Monoclinic ScGa2B3N6 from first principles

This crystal was built from ScGa2Al3N6 (Cm; itself made from GaN by substitution) by replacing Al by B.

How was it computed?
We optimised the atoms and lattice with plane-wave PBEsol in our DFT code, keeping the symmetry. We then ran the hybrid HSEsol (our DFT code) on the result. For comparison we relaxed it with the machine-learned potential PET-MAD-S 1.6.

Computing times, on virtual CPUs of a shared Intel Xeon (Granite Rapids) server
Method | k-points | One run
PBEsol (our DFT code) | 8×8×3 | 81 s on 1 CPU
HSEsol (our DFT code) | 4×4×2 | 92 s on 1 CPU
PET-MAD-S 1.6 | n/a | under 1 s on 1 CPU
One run is the wall time to compute the 12-atom cell from scratch, at fixed geometry with those k-points, plus any analysis of its bands, orbitals and charges, which differs between methods.

A machine-learned potential finds that this structure, once disturbed, distorts and gains at least 234 meV per atom. The HSEsol k-mesh misses a band edge, which was reached by a step of 0.22 eV along the PBEsol bands. In PBEsol, the conduction edge lies off the points of symmetry and was only roughly located, which at times puts the electron mass 10% or more off.

What does the calculation predict?
Method | Band gap (eV) | Formation energy (eV/atom) | Volume per atom (Å³) | Harmonic-mean electron mass (m_e)
PBEsol | 2.43 | −0.702 | 8.87 | 0.817
HSEsol | 3.73 | n/a | n/a | n/a
PET-MAD-S 1.6 | n/a | −0.744 | 8.95 | n/a

In PBEsol the gap is indirect; the valence edge is mainly N p. In VASP, PBEsol gives a harmonic-mean electron mass of 0.905 m_e.

What is known of its stability?
At 0 K, PET-MAD-S 1.6 finds it unstable, with imaginary vibration at the zone centre (down to 126i cm⁻¹).

Where are the atoms?
The crystal is monoclinic (Cm). Its primitive cell in extended XYZ format, in Å:
12
Lattice="0 -2.9091 0 -5.3198 1.4545 0.0176 1.8246 0 -6.8826" pbc="T T T"
N -2.176 -1.455 -5.577
N -2.391 0 -0.285
N -5.102 0 -0.726
N -3.328 -1.455 -3.269
N -1.227 0 -3.427
N 0.689 -1.455 -5.504
B -0.646 -1.455 -6.372
B -3.115 0 -6.08
B -2.02 -1.455 -3.978
Sc -3.508 0 -1.955
Ga -0.81 0 -1.38
Ga 0.459 0 -4.349